Relaxed structures: Sc2S3

In Sc2S3, one Sc atom in 16 was replaced by Co or In. All runs used one cell of 40 atoms, in which the atoms and the lattice relaxed.

Sc2S3 (R-3c), relaxed in HSE06 (our DFT code):
{"group": "R-3c", "cell": {"a": 6.453, "c": 17.557}, "sites": [["S", "18e", 0, 0.3073, 0.75], ["Sc", "12c", 0, 0, 0.1533]]}

Sc2S3 (R-3c), relaxed in LDA (our DFT code):
{"group": "R-3c", "cell": {"a": 6.323, "c": 17.32}, "sites": [["S", "18e", 0, 0.3108, 0.75], ["Sc", "12c", 0, 0, 0.1546]]}

Co substituting for Sc in Sc2S3 (R-3c), 1 in 16, relaxed in HSE06 (our DFT code):
{"group": "R3", "cell": {"a": 12.822, "c": 17.42}, "sites": [["Co", "3a", 0, 0, 0.3415], ["S", "9b", 0.0043, 0.6555, 0.7522], ["S", "9b", 0.0071, 0.8584, 0.2584], ["S", "9b", 0.0123, 0.8331, 0.5837], ["S", "9b", 0.0137, 0.3341, 0.5812], ["S", "9b", 0.0142, 0.1819, 0.0836], ["S", "9b", 0.1551, 0.0006, 0.7498], ["S", "9b", 0.1631, 0.6777, 0.582], ["S", "9b", 0.1659, 0.0119, 0.4128], ["Sc", "3a", 0, 0, 0.1561], ["Sc", "3a", 0, 0, 0.6541], ["Sc", "3a", 0, 0, 0.8476], ["Sc", "9b", 0.0046, 0.5023, 0.1504], ["Sc", "9b", 0.1669, 0.3345, 0.6788], ["Sc", "9b", 0.1671, 0.3352, 0.1803], ["Sc", "9b", 0.1687, 0.3384, 0.9871]]}

Co substituting for Sc in Sc2S3 (R-3c), 1 in 16, relaxed in PBEsol (VASP):
{"group": "R3", "cell": {"a": 12.685, "c": 17.321}, "sites": [["Co", "3a", 0, 0, 0.3411], ["S", "9b", 0.0001, 0.1564, 0.7499], ["S", "9b", 0.0051, 0.6575, 0.7525], ["S", "9b", 0.0099, 0.8588, 0.2602], ["S", "9b", 0.0113, 0.8336, 0.5836], ["S", "9b", 0.0125, 0.3349, 0.5807], ["S", "9b", 0.0135, 0.1803, 0.0834], ["S", "9b", 0.1622, 0.676, 0.5812], ["S", "9b", 0.163, 0.0104, 0.4121], ["Sc", "3a", 0, 0, 0.159], ["Sc", "3a", 0, 0, 0.6555], ["Sc", "3a", 0, 0, 0.8467], ["Sc", "9b", 0.0053, 0.502, 0.1509], ["Sc", "9b", 0.167, 0.3351, 0.6773], ["Sc", "9b", 0.1673, 0.8325, 0.1794], ["Sc", "9b", 0.169, 0.3386, 0.9879]]}

Co substituting for Sc in Sc2S3 (R-3c), 1 in 16, relaxed in r2SCAN (our DFT code):
{"group": "R3", "cell": {"a": 12.818, "c": 17.491}, "sites": [["Co", "3a", 0, 0, 0.3409], ["S", "9b", 0.0042, 0.6562, 0.7522], ["S", "9b", 0.0071, 0.8573, 0.2581], ["S", "9b", 0.0115, 0.8332, 0.5837], ["S", "9b", 0.0129, 0.334, 0.5812], ["S", "9b", 0.0134, 0.1811, 0.0837], ["S", "9b", 0.1559, 0.0005, 0.7498], ["S", "9b", 0.1631, 0.6768, 0.582], ["S", "9b", 0.165, 0.0107, 0.4125], ["Sc", "3a", 0, 0, 0.1568], ["Sc", "3a", 0, 0, 0.6547], ["Sc", "3a", 0, 0, 0.8472], ["Sc", "9b", 0.0046, 0.5022, 0.1509], ["Sc", "9b", 0.167, 0.3346, 0.6784], ["Sc", "9b", 0.1673, 0.3351, 0.1799], ["Sc", "9b", 0.1685, 0.3383, 0.9875]]}

Co substituting for Sc in Sc2S3 (R-3c), 1 in 16, relaxed in LDA (our DFT code):
{"group": "R3", "cell": {"a": 12.551, "c": 17.171}, "sites": [["Co", "3a", 0, 0, 0.3411], ["S", "9b", 0.0004, 0.157, 0.75], ["S", "9b", 0.005, 0.6579, 0.7524], ["S", "9b", 0.0105, 0.8587, 0.2607], ["S", "9b", 0.011, 0.8338, 0.5835], ["S", "9b", 0.012, 0.3349, 0.5806], ["S", "9b", 0.0132, 0.1798, 0.0834], ["S", "9b", 0.1619, 0.6755, 0.581], ["S", "9b", 0.1622, 0.0098, 0.412], ["Sc", "3a", 0, 0, 0.1595], ["Sc", "3a", 0, 0, 0.6559], ["Sc", "3a", 0, 0, 0.8464], ["Sc", "9b", 0.0053, 0.5018, 0.1512], ["Sc", "9b", 0.1668, 0.8323, 0.1792], ["Sc", "9b", 0.167, 0.3352, 0.6769], ["Sc", "9b", 0.1688, 0.3384, 0.9882]]}

In substituting for Sc in Sc2S3 (R-3c), 1 in 16, relaxed in HSE06 (our DFT code):
{"group": "R3", "cell": {"a": 12.927, "c": 17.556}, "sites": [["In", "3a", 0, 0, 0.353], ["S", "9b", 0, 0.1534, 0.7496], ["S", "9b", 0.0128, 0.1796, 0.0835], ["S", "9b", 0.0133, 0.8337, 0.5828], ["S", "9b", 0.0136, 0.68, 0.0829], ["S", "9b", 0.0138, 0.3336, 0.583], ["S", "9b", 0.1559, 0.1548, 0.2494], ["S", "9b", 0.1615, 0.4832, 0.0825], ["S", "9b", 0.1681, 0.6803, 0.5835], ["Sc", "3a", 0, 0, 0.1559], ["Sc", "3a", 0, 0, 0.6528], ["Sc", "3a", 0, 0, 0.846], ["Sc", "9b", 0.0005, 0.5004, 0.8471], ["Sc", "9b", 0.0025, 0.501, 0.6527], ["Sc", "9b", 0.1663, 0.8318, 0.4868], ["Sc", "9b", 0.1664, 0.3334, 0.6801]]}

In substituting for Sc in Sc2S3 (R-3c), 1 in 16, relaxed in PBEsol (VASP):
{"group": "R3", "cell": {"a": 12.811, "c": 17.469}, "sites": [["In", "3a", 0, 0, 0.3524], ["S", "9b", 0.0112, 0.178, 0.0838], ["S", "9b", 0.012, 0.8336, 0.5827], ["S", "9b", 0.0127, 0.6792, 0.083], ["S", "9b", 0.0129, 0.3336, 0.583], ["S", "9b", 0.1547, 0.0001, 0.7495], ["S", "9b", 0.158, 0.1562, 0.2494], ["S", "9b", 0.1593, 0.4827, 0.0821], ["S", "9b", 0.1689, 0.6795, 0.5837], ["Sc", "3a", 0, 0, 0.1575], ["Sc", "3a", 0, 0, 0.6536], ["Sc", "3a", 0, 0, 0.8447], ["Sc", "9b", 0.0001, 0.4998, 0.3459], ["Sc", "9b", 0.0004, 0.5001, 0.8462], ["Sc", "9b", 0.0038, 0.5015, 0.6536], ["Sc", "9b", 0.1661, 0.8314, 0.4877]]}

In substituting for Sc in Sc2S3 (R-3c), 1 in 16, relaxed in r2SCAN (our DFT code):
{"group": "R3", "cell": {"a": 12.927, "c": 17.624}, "sites": [["In", "3a", 0, 0, 0.3523], ["S", "9b", 0.0001, 0.1542, 0.7496], ["S", "9b", 0.0119, 0.1787, 0.0836], ["S", "9b", 0.0124, 0.8337, 0.5828], ["S", "9b", 0.0129, 0.6793, 0.083], ["S", "9b", 0.0131, 0.3336, 0.5831], ["S", "9b", 0.1568, 0.1556, 0.2494], ["S", "9b", 0.1611, 0.4836, 0.0825], ["S", "9b", 0.1681, 0.6795, 0.5835], ["Sc", "3a", 0, 0, 0.1563], ["Sc", "3a", 0, 0, 0.6532], ["Sc", "3a", 0, 0, 0.8455], ["Sc", "9b", 0.0004, 0.5002, 0.8467], ["Sc", "9b", 0.0028, 0.5011, 0.6531], ["Sc", "9b", 0.1662, 0.8318, 0.4871], ["Sc", "9b", 0.1665, "1/3", 0.6797]]}

In substituting for Sc in Sc2S3 (R-3c), 1 in 16, relaxed in LDA (our DFT code):
{"group": "R3", "cell": {"a": 12.675, "c": 17.314}, "sites": [["In", "3a", 0, 0, 0.3524], ["S", "9b", 0.0106, 0.1774, 0.0839], ["S", "9b", 0.0115, 0.8336, 0.5827], ["S", "9b", 0.0124, 0.6788, 0.0829], ["S", "9b", 0.0125, 0.3336, 0.583], ["S", "9b", 0.1551, 0.0001, 0.7494], ["S", "9b", 0.1586, 0.4827, 0.082], ["S", "9b", 0.1587, 0.1568, 0.2494], ["S", "9b", 0.1691, 0.6792, 0.5837], ["Sc", "3a", 0, 0, 0.1581], ["Sc", "3a", 0, 0, 0.6538], ["Sc", "3a", 0, 0, 0.8443], ["Sc", "9b", 0.0001, 0.4999, 0.3456], ["Sc", "9b", 0.0004, 0.5, 0.8459], ["Sc", "9b", 0.0042, 0.5016, 0.6539], ["Sc", "9b", 0.166, 0.8312, 0.488]]}
